Relaxed structures: Ta2PdS6

In Ta2PdS6, one Ta atom in 6 was replaced by Ru or Ir. All runs used one cell of 27 atoms, in which the atoms and the lattice relaxed.

Ta2PdS6 (C2/m), relaxed in vdW-DF2 (VASP):
{"group": "C2/m", "cell": {"a": 12.41, "b": 3.381, "c": 10.448, "beta": 116.41}, "sites": [["Pd", "2a", 0, 0, 0], ["S", "4i", 0.017, 0, 0.2407], ["S", "4i", 0.1612, 0.5, 0.54], ["S", "4i", 0.2168, 0, 0.1325], ["Ta", "4i", 0.1866, 0.5, 0.2961]]}

Ta2PdS6 (C2/m), relaxed in r2SCAN+D3(BJ)+SOC (our DFT code):
{"group": "C2/m", "cell": {"a": 11.839, "b": 3.273, "c": 9.969, "beta": 115.54}, "sites": [["Pd", "2a", 0, 0, 0], ["S", "4i", 0.0126, 0, 0.2411], ["S", "4i", 0.1598, 0.5, 0.5408], ["S", "4i", 0.2176, 0, 0.1276], ["Ta", "4i", 0.1852, 0.5, 0.2943]]}

Ru substituting for Ta in Ta2PdS6 (C2/m), 1 in 6, relaxed in r2SCAN+D3(BJ) (our DFT code):
27
Lattice="-5.9162 -4.8308 -0.0639 5.9162 -4.8308 0.0639 -4.2391 0 8.9422" pbc="T T T"
Pd 0.024 -6.441 0.007
Pd -5.917 -4.831 -0.041
Pd -0.001 -3.22 0.023
S -3.88 -4.828 1.089
S 2.048 -6.441 1.189
S 2.036 -3.223 1.153
S -6.824 -4.839 2.128
S -0.911 -6.441 2.156
S -0.908 -3.213 2.192
Ta -4.982 -6.441 2.589
Ta -5.012 -3.226 2.586
Ta 0.904 -4.826 2.65
S -3.827 -8.073 4.069
S -3.827 -4.809 4.069
S -3.876 -1.61 4.098
S -0.469 -8.019 4.88
S -0.469 -4.863 4.88
S -0.382 -1.61 4.876
Ru 0.775 -6.441 6.208
Ta -5.153 -4.771 6.284
Ta 0.763 -3.28 6.348
S -3.337 -6.441 6.776
S -3.364 -3.195 6.818
S 2.552 -4.856 6.882
S -6.217 -3.119 7.737
S -6.231 -6.441 7.795
S -0.3 -4.932 7.801

Ru substituting for Ta in Ta2PdS6 (C2/m), 1 in 6, relaxed in rVV10 (our DFT code):
27
Lattice="-5.9607 -4.8958 -0.0603 5.9607 -4.8958 0.0603 -4.278 0 9.0832" pbc="T T T"
Pd 0.024 -6.528 0.008
Pd -5.961 -4.892 -0.037
Pd 0 -3.268 0.023
S -3.89 -4.894 1.117
S 2.084 -6.528 1.214
S 2.071 -3.266 1.177
S -0.926 -6.528 2.195
S -6.884 -4.904 2.169
S -0.923 -3.256 2.229
Ta -5.018 -6.528 2.63
Ta -5.048 -3.27 2.626
Ta 0.913 -4.89 2.686
S -3.848 -8.182 4.135
S -3.848 -4.873 4.135
S -3.896 -1.632 4.164
S -0.492 -8.133 4.951
S -0.492 -4.922 4.951
S -0.399 -1.632 4.952
Ru 0.77 -6.528 6.301
Ta -5.2 -4.835 6.387
Ta 0.76 -3.325 6.447
S -3.36 -6.528 6.881
S -3.385 -3.242 6.924
S 2.576 -4.918 6.984
S -6.303 -6.528 7.912
S -0.33 -4.991 7.919
S -6.291 -3.168 7.859

Ru substituting for Ta in Ta2PdS6 (C2/m), 1 in 6, relaxed in vdW-DF2 (VASP):
27
Lattice="-6.1976 -5.006 -0.029 6.1976 -5.006 0.029 -4.4977 0 9.3302" pbc="T T T"
Pd 0.023 -6.675 0.007
Pd -6.197 -5 -0.009
Pd 0 -3.343 0.02
S -4.108 -5.007 1.204
S 2.089 -3.336 1.233
S 2.106 -6.675 1.264
S -0.908 -6.675 2.25
S -7.104 -5.012 2.251
S -0.906 -3.331 2.28
Ta -5.232 -6.675 2.745
Ta -5.257 -3.344 2.736
Ta 0.94 -4.999 2.765
S -4.061 -8.366 4.263
S -4.061 -4.984 4.263
S -4.107 -1.669 4.286
S -0.499 -8.329 5.069
S -0.499 -5.02 5.069
S -0.412 -1.669 5.075
Ru 0.759 -6.675 6.426
Ta -5.448 -4.947 6.556
Ta 0.75 -3.396 6.585
S -3.595 -6.675 7.076
S 2.583 -5.014 7.147
S -3.615 -3.33 7.118
S -6.547 -6.675 8.111
S -0.333 -5.09 8.086
S -6.531 -3.253 8.057

Ru substituting for Ta in Ta2PdS6 (C2/m), 1 in 6, relaxed in r2SCAN+D3(BJ)+SOC (our DFT code):
27
Lattice="-5.9143 -4.829 -0.066 5.9143 -4.829 0.066 -4.2346 0 8.9437" pbc="T T T"
Pd 0.024 -6.439 0.007
Pd -5.915 -4.829 -0.042
Pd -0.001 -3.219 0.024
S -3.879 -4.827 1.09
S 2.047 -6.439 1.189
S 2.036 -3.221 1.156
S -6.821 -4.837 2.127
S -0.91 -6.439 2.157
S -0.907 -3.211 2.193
Ta -4.981 -6.439 2.589
Ta -5.01 -3.225 2.585
Ta 0.904 -4.824 2.65
S -3.825 -8.07 4.07
S -3.825 -4.807 4.07
S -3.874 -1.61 4.095
S -0.467 -8.018 4.883
S -0.467 -4.859 4.883
S -0.381 -1.61 4.879
Ru 0.777 -6.439 6.204
Ta -5.149 -4.77 6.284
Ta 0.765 -3.278 6.35
S -3.333 -6.439 6.777
S -3.362 -3.195 6.819
S 2.553 -4.854 6.885
S -6.209 -3.118 7.737
S -6.227 -6.439 7.796
S -0.295 -4.931 7.803

Ru substituting for Ta in Ta2PdS6 (C2/m), 1 in 6, relaxed in HSE06+D3(BJ) (our DFT code):
27
Lattice="-5.6951 -4.7617 -0.1083 5.6951 -4.7617 0.1083 -4.012 0 8.8009" pbc="T T T"
Pd -5.697 -4.765 -0.083
Pd 0.02 -6.349 0.005
Pd -0.002 -3.171 0.026
S -3.667 -4.753 1.02
S 2.028 -3.183 1.128
S 2.031 -6.349 1.166
S -0.911 -6.349 2.137
S -6.6 -4.772 2.071
S -0.905 -3.164 2.179
Ta -4.758 -6.349 2.514
Ta -4.792 -3.177 2.517
Ta 0.903 -4.759 2.625
S -3.607 -7.958 3.991
S -3.607 -4.739 3.991
S -3.645 -1.587 4.02
S -0.465 -7.891 4.818
S -0.465 -4.807 4.818
S -0.373 -1.587 4.811
Ru 0.795 -6.349 6.139
Ta -4.926 -4.692 6.17
Ta 0.769 -3.244 6.278
S -3.118 -6.349 6.65
S -3.141 -3.142 6.7
S 2.554 -4.794 6.808
S -5.98 -3.059 7.612
S -5.994 -6.349 7.669
S -0.285 -4.877 7.72

Ir substituting for Ta in Ta2PdS6 (C2/m), 1 in 6, relaxed in r2SCAN+D3(BJ) (our DFT code):
27
Lattice="-5.9055 -4.8757 -0.0674 5.9055 -4.8757 0.0674 -4.2258 0 8.9409" pbc="T T T"
Pd 0.021 -6.501 0.008
Pd -5.9 -4.868 -0.034
Pd 0.005 -3.259 0.033
S -3.865 -4.868 1.088
S 2.042 -6.501 1.204
S 2.04 -3.258 1.155
S -6.803 -4.885 2.139
S -0.902 -6.501 2.165
S -0.897 -3.241 2.206
Ta -4.961 -6.501 2.586
Ta -5.006 -3.264 2.587
Ta 0.899 -4.862 2.655
S -3.823 -8.142 4.056
S -3.823 -4.86 4.056
S -3.863 -1.625 4.084
S -0.471 -8.1 4.889
S -0.471 -4.902 4.889
S -0.382 -1.625 4.88
Ir 0.784 -6.501 6.179
Ta -5.144 -4.845 6.274
Ta 0.761 -3.281 6.342
S -3.326 -6.501 6.766
S -3.376 -3.222 6.809
S 2.529 -4.904 6.876
S -6.185 -3.145 7.734
S -6.22 -6.501 7.796
S -0.28 -4.981 7.801

Ir substituting for Ta in Ta2PdS6 (C2/m), 1 in 6, relaxed in rVV10 (our DFT code):
27
Lattice="-5.9467 -4.9391 -0.0655 5.9467 -4.9391 0.0655 -4.2597 0 9.0815" pbc="T T T"
Pd 0.021 -6.585 0.008
Pd -5.94 -4.925 -0.03
Pd 0.007 -3.307 0.035
S -3.87 -4.932 1.113
S 2.077 -6.585 1.229
S 2.077 -3.3 1.179
S -0.917 -6.585 2.204
S -6.859 -4.95 2.179
S -0.912 -3.282 2.244
Ta -4.992 -6.585 2.626
Ta -5.038 -3.308 2.625
Ta 0.908 -4.924 2.691
S -3.84 -8.249 4.12
S -3.84 -4.922 4.12
S -3.879 -1.646 4.146
S -0.494 -8.213 4.96
S -0.494 -4.958 4.96
S -0.398 -1.646 4.956
Ir 0.78 -6.585 6.27
Ta -5.187 -4.908 6.377
Ta 0.76 -3.324 6.442
S -3.344 -6.585 6.869
S -3.39 -3.271 6.916
S 2.557 -4.961 6.982
S -6.289 -6.585 7.912
S -0.309 -5.036 7.923
S -6.256 -3.196 7.857

Ir substituting for Ta in Ta2PdS6 (C2/m), 1 in 6, relaxed in vdW-DF2 (VASP):
27
Lattice="-6.1937 -5.0444 -0.0316 6.1937 -5.0444 0.0316 -4.4906 0 9.3254" pbc="T T T"
Pd 0.021 -6.726 0.008
Pd -6.187 -5.032 -0.002
Pd 0.006 -3.375 0.03
S -4.101 -5.042 1.201
S 2.093 -3.365 1.232
S 2.101 -6.726 1.278
S -0.9 -6.726 2.259
S -7.092 -5.052 2.261
S -0.898 -3.355 2.293
Ta -5.218 -6.726 2.742
Ta -5.259 -3.38 2.736
Ta 0.935 -5.027 2.768
S -4.061 -8.422 4.248
S -4.061 -5.029 4.248
S -4.098 -1.681 4.274
S -0.501 -8.4 5.073
S -0.501 -5.052 5.073
S -0.414 -1.681 5.076
Ir 0.778 -6.726 6.401
Ta -5.445 -5.016 6.544
Ta 0.749 -3.391 6.576
S -3.591 -6.726 7.058
S 2.566 -5.051 7.138
S -3.627 -3.357 7.107
S -6.545 -6.726 8.109
S -0.318 -5.127 8.088
S -6.511 -3.28 8.056

Ir substituting for Ta in Ta2PdS6 (C2/m), 1 in 6, relaxed in r2SCAN+D3(BJ)+SOC (our DFT code):
27
Lattice="-5.9066 -4.8745 -0.0666 5.9066 -4.8745 0.0666 -4.2278 0 8.9421" pbc="T T T"
Pd 0.02 -6.499 0.007
Pd -5.901 -4.866 -0.033
Pd 0.006 -3.258 0.033
S -3.866 -4.867 1.09
S 2.04 -6.499 1.203
S 2.04 -3.257 1.157
S -6.803 -4.884 2.139
S -0.901 -6.499 2.166
S -0.897 -3.24 2.206
Ta -4.962 -6.499 2.588
Ta -5.006 -3.263 2.589
Ta 0.901 -4.861 2.656
S -3.825 -8.139 4.057
S -3.825 -4.86 4.057
S -3.862 -1.625 4.084
S -0.47 -8.1 4.888
S -0.47 -4.899 4.888
S -0.384 -1.625 4.88
Ir 0.784 -6.499 6.179
Ta -5.147 -4.847 6.275
Ta 0.759 -3.278 6.342
S -3.329 -6.499 6.768
S -3.378 -3.223 6.809
S 2.529 -4.902 6.876
S -6.188 -3.149 7.735
S -6.224 -6.499 7.797
S -0.281 -4.976 7.802

Ir substituting for Ta in Ta2PdS6 (C2/m), 1 in 6, relaxed in HSE06+D3(BJ) (our DFT code):
27
Lattice="-5.671 -4.824 -0.1069 5.671 -4.824 0.1069 -3.9965 0 8.7983" pbc="T T T"
Pd -5.668 -4.817 -0.074
Pd 0.018 -6.432 0.007
Pd 0.003 -3.223 0.033
S -3.641 -4.809 1.022
S 2.03 -3.231 1.129
S 2.024 -6.432 1.183
S -0.901 -6.432 2.147
S -6.563 -4.837 2.083
S -0.892 -3.203 2.19
Ta -4.723 -6.432 2.513
Ta -4.775 -3.227 2.52
Ta 0.896 -4.813 2.627
S -3.598 -8.056 3.977
S -3.598 -4.808 3.977
S -3.633 -1.608 4.005
S -0.465 -8.004 4.83
S -0.465 -4.86 4.83
S -0.374 -1.608 4.814
Ir 0.788 -6.432 6.114
Ta -4.912 -4.79 6.164
Ta 0.759 -3.25 6.27
S -3.103 -6.432 6.644
S -3.151 -3.185 6.687
S 2.52 -4.855 6.794
S -5.948 -3.102 7.605
S -5.981 -6.432 7.67
S -0.277 -4.938 7.712
